Computed properties of In2NBr (R3m)

In2NBr was derived from In2NI (R3m; itself made from InSe by substitution) by replacing I by Br.

Method
We optimised the atoms and lattice with plane-wave PBE+D3(BJ) in VASP, keeping the symmetry. We then ran r2SCAN+D3(BJ) (VASP) on the result. For comparison we relaxed it with the machine-learned potential PET-OMAD-S+D3(BJ).

Computing times, on virtual CPUs of a shared server
Method | k-points | One run
PBE+D3(BJ) (VASP) | 9×9×9 | 4.6 min on 1 CPU
r2SCAN+D3(BJ) (VASP) | 9×9×9 | 17 min on 1 CPU
PET-OMAD-S+D3(BJ) | n/a | under 1 s on 1 CPU
One run is the wall time to compute the 4-atom cell from scratch, at fixed geometry with those k-points, plus any analysis of its bands, orbitals and charges, which differs between methods.

A machine-learned potential finds that this structure, once disturbed, distorts and gains at least 59 meV per atom. The formation energy's elemental references include the Br2 molecule.

Structure
The crystal is trigonal (R3m). Its primitive cell in fractional coordinates:
a, b, c = 3.618, 3.618, 8.636 Å; α, β, γ = 102.09°, 102.09°, 60°
N 0.3528 0.3528 0.0585
In 0.9031 0.9031 0.7094
In 0.0338 0.0338 0.1013
Br 0.1526 0.1526 0.4577

Properties
Property | Method and value
Band gap (eV) | PBE+D3(BJ) gives 0.58, r2SCAN+D3(BJ) gives 0.81
Formation energy (eV/atom) | PBE+D3(BJ) gives −0.093, PET-OMAD-S+D3(BJ) gives −0.114
Volume per atom (Å³) | PBE+D3(BJ) gives 23.76, PET-OMAD-S+D3(BJ) gives 22.09
Harmonic-mean electron mass (m_e) | PBE+D3(BJ) gives 0.097

In PBE+D3(BJ) the gap is nearly direct; the valence edge is mainly N p and Br p; the conduction edge is mainly In s, N p and N s.

Stability
At 0 K, PET-OMAD-S+D3(BJ) finds it unstable, with imaginary vibration at the zone centre (down to 29i cm⁻¹).